Monoclinic Hf2ZrIn3C6 from first principles

This crystal was modelled from ZrInN2 (P2/m; itself made from ZrN by substitution) by replacing N by C, then replacing 66.7% of the Zr by Hf in an ordered pattern.

We optimised the atoms and lattice with plane-wave PBEsol in GPAW, keeping the symmetry. For comparison we relaxed it with the machine-learned potential PET-OMAD-S.

Computing times, on virtual CPUs of a shared server
Method | k-points | One run
PBEsol (GPAW) | 6×10×4 | 2.9 min on 6 CPUs
MS2 (VASP) | 6×10×4 | not given
PET-OMAD-S | n/a | under 1 s on 1 CPU
One run is the wall time to compute the 12-atom cell from scratch, at fixed geometry with those k-points, plus any analysis of its bands, orbitals and charges, which differs between methods.

The density of states is a broadened average over interpolated bands, and can be 20% or more from the value at the Fermi level itself. The formation energy's elemental references include diamond-cubic C. The k-mesh alone can make changes of about 3% in the density of states, so its trend here is hardly resolved.

The crystal is monoclinic (P2/m). Its primitive cell in POSCAR format:
Hf2ZrIn3C6
1.0
5.6517 0 0.0719
0 3.3727 0
0.0949 0 8.2082
C Hf Zr In
6 2 1 3
Direct
0 0 0
0.5 0.5 0
0.352 0 0.6634
0.1832 0.5 0.3255
0.8168 0.5 0.6745
0.648 0 0.3366
0.6733 0 0.8348
0.3267 0 0.1652
0.5 0.5 0.5
0.1721 0.5 0.8289
0 0 0.5
0.8279 0.5 0.1711

At 0 K, PET-OMAD-S finds no imaginary vibration in a supercell of 24 atoms. In PBEsol it is unstable against its elements.

Property | Method and value
Formation energy (eV/atom) | PBEsol gives 0.387, PET-OMAD-S gives 0.366
Volume per atom (Å³) | PBEsol gives 13.04, PET-OMAD-S gives 13.01
Bulk modulus (GPa) | PET-OMAD-S gives 178
Density of states within 0.4 eV of E_F (states/eV per atom) | PBEsol gives 0.43

It has no band gap in PBEsol, and the states at the Fermi level are mainly C p.